Computed properties of Y2OIBr (C2/m)

Y2OIBr was built from Y2OBr2 (C2/m) by replacing 50% of the Br by I in an ordered pattern.

Method
We optimised the atoms and lattice with plane-wave r2SCAN+D3(BJ) in VASP, keeping the symmetry. We then ran the hybrid HSE06+D3(BJ) (VASP) on the result. For comparison we relaxed it with rev-vdW-DF2 (VASP).

Computing times, on virtual CPUs of a shared Intel Xeon server
Method | k-points | One run
r2SCAN+D3(BJ) (VASP) | 8×5×8 | not given
r2SCAN+D3(BJ) (GPAW) | 8×5×8 | 76 min on 8 CPUs
rev-vdW-DF2 (VASP) | 8×5×8 | not given
r2SCAN-L (VASP) | 8×5×8 | not given
HSE06+D3(BJ) (VASP) | 5×3×5 | not given
One run is the wall time to compute the 10-atom cell from scratch, at fixed geometry with those k-points, plus any analysis of its bands, orbitals and charges, which differs between methods.

Spin-orbit coupling is left out of the properties listed below, though the crystal holds I. The formation energy's elemental references include the Br2 molecule and the I2 molecule.

Structure
data_Y2OIBr
_symmetry_space_group_name_H-M 'C2/m'
_symmetry_Int_Tables_number 12
_cell_length_a 20.638
_cell_length_b 3.957
_cell_length_c 6.732
_cell_angle_alpha 90
_cell_angle_beta 93.72
_cell_angle_gamma 90
loop_
_atom_site_label
_atom_site_fract_x
_atom_site_fract_y
_atom_site_fract_z
O1 0.2092 0 0.0776
I1 0.0792 0 0.7161
Br1 0.5889 0 0.2234
Y1 0.1789 0 0.3886
Y2 0.3168 0 0.084

Properties
Method | Band gap (eV) | Formation energy (eV/atom) | Volume per atom (Å³)
r2SCAN+D3(BJ) | 0.17 | −2.511 | 27.43
HSE06+D3(BJ) | 0.48 | n/a | n/a
rev-vdW-DF2 | 0.03 | −2.363 | 27.19